Crystal record: Pd6In2SnSb (Pmm2)

Pd6In2SnSb was built from Ni6In2SnSb (Pmm2; itself made from Ni3InSb by substitution) by replacing Ni by Cu, then replacing Cu by Pd.

Method
r2SCAN: meta-GGA DFT (VASP), gave the structure
PBEsol: plane-wave DFT (GPAW), relaxed for itself
MACE-MPA-0: machine-learned potential, relaxed for itself

Computing times, on virtual CPUs of a shared Intel Xeon server
Method | k-points | One run
r2SCAN (VASP) | 7×6×4 | not given
r2SCAN (GPAW) | 7×6×4 | 7.3 min on 8 CPUs
PBEsol (GPAW) | 7×6×4 | 3 min on 8 CPUs
OFR2 (VASP) | 7×6×4 | not given
MACE-MPA-0 | n/a | under 1 s on 1 CPU
PBEsol+DMFT (w2dynamics) | 8×6×4 | not given
One run is the wall time to compute the 10-atom cell from scratch, at fixed geometry with those k-points, plus any analysis of its bands, orbitals and charges, which differs between methods. DMFT's k-points and times are for primitive cells, which can have fewer atoms, and one run covers its bands and all the iterations of its loop.

The density of states is a broadened average over interpolated bands, and can be 20% or more from the value at the Fermi level itself.

Structure
The crystal is orthorhombic (Pmm2). Its primitive cell in POSCAR format:
Pd6In2SnSb
1.0
4.4296 0 0
0 5.5675 0
0 0 7.6576
Pd In Sn Sb
6 2 1 1
Direct
0 0.7523 0.1657
0 0.2477 0.1657
0.5 0.5 0.9991
0.5 0.7538 0.6672
0.5 0.2462 0.6672
0 0.5 0.5014
0.5 0 0.0031
0 0 0.4964
0.5 0.5 0.3336
0 0.5 0.834

Properties
Method | Formation energy (eV/atom) | Volume per atom (Å³) | Density of states within 0.4 eV of E_F (states/eV per atom)
r2SCAN | −0.430 | 18.88 | 0.44
PBEsol | −0.428 | 18.43 | 0.45
MACE-MPA-0 | −0.432 | 19.56 | n/a

It has no band gap in r2SCAN. Dynamical mean-field theory (PBEsol+DMFT in w2dynamics; U = 5.1 eV and J = 0.7 eV on Pd d; a static U of 2 eV on Sb p) describes the paramagnet at 600 K. Such results depend on U and J, and some true Mott insulators stay metals. The paramagnet is a Fermi liquid. It has a mass enhancement of 1.0 and no large unscreened d moment.

Stability
At 0 K, MACE-MPA-0 finds a vibration that is very soft or unstable.